Crystal record: LuInAl2O6 (R3)

This crystal was modelled from InAlO3 (R3c; itself made from Al2O3 by substitution) by replacing 50% of the In by Lu in an ordered pattern.

How was it computed?
VASP relaxed the cell in PBEsol, with PBE PAW potentials (O, Al, In_d, Lu_3), a 520 eV cutoff, Gaussian smearing of 0.02 eV. That geometry also served for the hybrid HSE06@PBE (GPAW). A copy was also relaxed with the machine-learned potential MACE-MPA-0.

Computing times, on virtual CPUs of a shared server
Method | k-points | One run
PBEsol (VASP) | 6×6×6 | not given
r2SCAN (GPAW) | 6×6×6 | 14 min on 2 CPUs
HSE06@PBE (GPAW) | 4×4×4 | 6.4 min on 4 CPUs
MACE-MPA-0 | n/a | under 1 s on 1 CPU
One run is the wall time to compute the 10-atom cell from scratch, at fixed geometry with those k-points, plus any analysis of its bands, orbitals and charges, which differs between methods.

PBEsol (VASP): With the Lu_3 pseudopotential, Lu's bonds to O and F come out up to about 1% shorter than in all-electron runs with the same functional, and volumes up to 4% smaller.

Where are the atoms?
The crystal is trigonal (R3). Its primitive cell in extended XYZ format, in Å:
10
Lattice="2.5849 1.4924 4.3725 -2.5849 1.4924 4.3725 0 -2.9848 4.3725" pbc="T T T"
O -1.598 0.32 7.558
O -1.012 -1.146 9.732
O 0.522 -1.544 7.558
O 1.077 1.224 7.558
O 1.498 -0.303 9.732
O -0.486 1.449 9.732
Al 0 0 1.938
Al 0 0 8.53
Lu 0 0 4.925
In 0 0 11.443

What does the calculation predict?
Property | Method and value
Band gap (eV) | PBEsol gives 3.02, HSE06@PBE gives 4.78
Formation energy (eV/atom) | PBEsol gives −2.905, MACE-MPA-0 gives −2.924
Volume per atom (Å³) | PBEsol gives 10.12, MACE-MPA-0 gives 10.52
Mean static permittivity | PBEsol gives 14.4

In PBEsol the valence edge is mainly O p; the conduction edge is mainly In s, O s and O p.

What is known of its stability?
At 0 K, PBEsol finds no imaginary vibration at the zone centre. Its PBEsol energy of mixing from InAlO3 and LuAlO3 in the R3c structure is +11 meV/atom.